Relaxed structures: AgBr

In AgBr, every Br atom was replaced by F, Cl or I. Each began in the structure of AgBr, and the atoms and the lattice relaxed within its symmetry.

AgBr (Fm-3m), relaxed in PBEsol+D3(BJ) (Quantum ESPRESSO):
{"group": "Fm-3m", "cell": {"a": 5.593}, "sites": [["Ag", "4a", 0, 0, 0], ["Br", "4b", 0, 0, 0.5]]}

AgBr (Fm-3m), relaxed in PBE+D3 (CP2K):
{"group": "Fm-3m", "cell": {"a": 5.774}, "sites": [["Ag", "4a", 0, 0, 0], ["Br", "4b", 0, 0, 0.5]]}

AgF (Fm-3m), unstable to distortion according to a learned potential, relaxed in PBE+D3 (CP2K):
{"group": "Fm-3m", "cell": {"a": 5.016}, "sites": [["Ag", "4a", 0, 0, 0], ["F", "4b", 0, 0, 0.5]]}

AgCl (Fm-3m), relaxed in PBE+D3 (CP2K):
{"group": "Fm-3m", "cell": {"a": 5.545}, "sites": [["Ag", "4a", 0, 0, 0], ["Cl", "4b", 0, 0, 0.5]]}

AgI (Fm-3m), relaxed in PBEsol+D3(BJ) (Quantum ESPRESSO):
{"group": "Fm-3m", "cell": {"a": 5.887}, "sites": [["Ag", "4a", 0, 0, 0], ["I", "4b", 0, 0, 0.5]]}

AgI (Fm-3m), relaxed in PBE+D3 (CP2K):
{"group": "Fm-3m", "cell": {"a": 6.114}, "sites": [["Ag", "4a", 0, 0, 0], ["I", "4b", 0, 0, 0.5]]}

AgCl (Fm-3m), held on the lattice of AgBr, relaxed in PBEsol (GPAW):
{"group": "Fm-3m", "cell": {"a": 5.683}, "sites": [["Ag", "4a", 0, 0, 0], ["Cl", "4b", 0, 0, 0.5]]}

AgCl (Fm-3m), held on the lattice of AgBr, relaxed in PBE+D3 (CP2K):
{"group": "Fm-3m", "cell": {"a": 5.774}, "sites": [["Ag", "4a", 0, 0, 0], ["Cl", "4b", 0, 0, 0.5]]}
